Orthorhombic Eu6O4Cl3Br from first principles

The starting structure is that of Pb12O8Cl7Br (Pm), with Pb replaced by Eu, and the Cl on one of its sites replaced by Br.

VASP relaxed the atoms and the lattice in PBE+U, with PBE PAW potentials (O, Cl, Br, Eu), a 520 eV cutoff, Gaussian smearing of 0.05 eV, U = 6 eV on Eu f and 2×4×2 k-points along the computed cell's own vectors. The spins are collinear and spin–orbit coupling is left out, so no moment has an orbital part. An atom's moment is the part within a sphere round it, so the atoms' moments needn't add up to the cell's.

Computing times, on virtual CPUs of a shared Intel Xeon server
Method | k-points | Work | Runs | Total CPU time
PBE+U (VASP) | 2×4×2 | 1 cell of 28 atoms, relaxed | 7 | 68 h
A total includes any relaxation, mostly from another method's geometry, and further runs for band edges, spin states, other properties or references, whose cells and meshes can differ.

A machine-learned potential finds that the relaxed structure, once disturbed, distorts and gains about 15 meV per atom or more. The PBE+U formation energy is against the pure elements, each relaxed by the same method. It includes the fitted corrections of Wang et al. (2021) that the Materials Project uses: −0.687 eV for each O, −0.614 eV for each Cl and −0.534 eV for each Br. In a test on known compounds, such values lay typically 0.05 eV per atom from measured enthalpies, and over 0.18 in one case of ten. It doesn't show whether the crystal is stable against other compounds.

Property | Method and value
Net spin moment of the 28-atom cell | PBE+U gives 84.00 μB
Formation energy | PBE+U gives −2.857 eV/atom
Volume | PBE+U gives 26.16 Å³ per atom

In PBE+U the state given has parallel spins, and a gap at the computed k-points. Its spins started with sizes of 7 μB on Eu. The crystal was relaxed from a start with parallel spins. No other order was tried, so the true one is left open. The relaxation kept the symmetry of the atoms and their starting spins. Any distortions of under 0.02 Å were then averaged out. The crystal started in the space group Pm and ended in Pmn21.

The crystal is orthorhombic, Pmn21 (No. 31), with a = 6.116 Å, b = 11.745 Å, c = 10.199 Å. These and the sites are of the conventional cell, and the computed one has 28 atoms.

Element | Site | Position | Spin moment in PBE+U (μB)
O | 4b | 0.2518, 0.6914, 0.1367 | −0.08
O | 4b | 0.2518, 0.1858, 0.3645 | −0.08
Cl | 2a | 0, 0.4613, 0.3479 | −0.02
Cl | 2a | 0, 0.9624, 0.1510 | −0.02
Cl | 2a | 0, 0.8894, 0.5382 | −0.02
Br | 2a | 0, 0.3868, 0.9652 | −0.02
Eu | 2a | 0, 0.2142, 0.2021 | 6.74
Eu | 2a | 0, 0.7200, 0.3002 | 6.74
Eu | 2a | 0, 0.4489, 0.6555 | 6.75
Eu | 2a | 0, 0.9527, 0.8364 | 6.75
Eu | 2a | 0, 0.1636, 0.5448 | 6.72
Eu | 2a | 0, 0.6706, 0.9563 | 6.72